Orthorhombic Pd2PtGe2 from first principles

The starting structure is a calculated one from the Alexandria database (agm003405404).

r2SCAN: meta-GGA DFT (our DFT code), gave the structure
HSE06: hybrid DFT (our DFT code), at the r2SCAN geometry
PBEsol: plane-wave DFT (our DFT code), relaxed for itself
PET-MAD-S 1.6: machine-learned potential, relaxed for itself

Computing times, on virtual CPUs of a shared Intel Xeon server
Method | k-points | One run
r2SCAN (our DFT code) | 9×9×5 | 5.1 min on 1 CPU
r2SCAN (VASP) | 9×9×5 | not given
PBEsol (our DFT code) | 9×9×5 | 3.8 min on 1 CPU
r2SCAN (our DFT code, second run) | 9×9×5 | 2.5 min on 1 CPU
HSE06 (our DFT code) | 9×9×5 | 1.8 min on 12 CPUs
HSEsol (our DFT code) | 9×9×5 | 2.1 min on 12 CPUs
PET-MAD-S 1.6 | n/a | under 1 s on 1 CPU
PBEsol+DMFT (w2dynamics) | 10×6×10 | not given
One run is the wall time to compute the 10-atom cell from scratch, at fixed geometry with those k-points, plus any analysis of its bands, orbitals and charges, which differs between methods. DMFT's k-points and times are for primitive cells, which can have fewer atoms, and one run covers its bands and all the iterations of its loop.

HSE06 tends to make a metal's bands too wide and its moments too large, so a GGA is often nearer to measurement. The density of states is a broadened average over interpolated bands, and can be 20% or more from the value at the Fermi level itself.

Orthorhombic, Cmc21 (No. 36), with a = 3.791 Å, b = 13.652 Å, c = 6.130 Å
Ge 4a (0, 0.2082, 0.442), 4a (0, 0.4519, 0.305)
Pd 4a (0, 0.0276, 0.521), 4a (0, 0.1689, 0.854)
Pt 4a (0, 0.6362, 0.211)

Formation energy (eV/atom): r2SCAN gives −0.410, PBEsol gives −0.460, PET-MAD-S 1.6 gives −0.425
Volume per atom (Å³): r2SCAN gives 15.86, PBEsol gives 15.52, PET-MAD-S 1.6 gives 15.90
Bulk modulus (GPa): PBEsol gives 163, PET-MAD-S 1.6 gives 140
Density of states at E_F (states/eV per atom): r2SCAN gives 0.33, HSE06 gives 0.26, PBEsol gives 0.35
Shear modulus (GPa): PBEsol gives 37, PET-MAD-S 1.6 gives 33
Debye temperature from elasticity (K): PBEsol gives 239, PET-MAD-S 1.6 gives 227
Highest phonon at Γ (cm⁻¹): PBEsol gives 229, PET-MAD-S 1.6 gives 218

It has no band gap in r2SCAN. It has none in HSE06 or HSEsol either. Dynamical mean-field theory (PBEsol+DMFT in w2dynamics; U = 5.1 eV and J = 0.7 eV on Pd d) describes the paramagnet at 600 K. Such results depend on U and J. The paramagnet is a Fermi liquid. It has a mass enhancement of 1.0 and no large unscreened d moment.

At 0 K, PBEsol finds no imaginary vibration at the zone centre.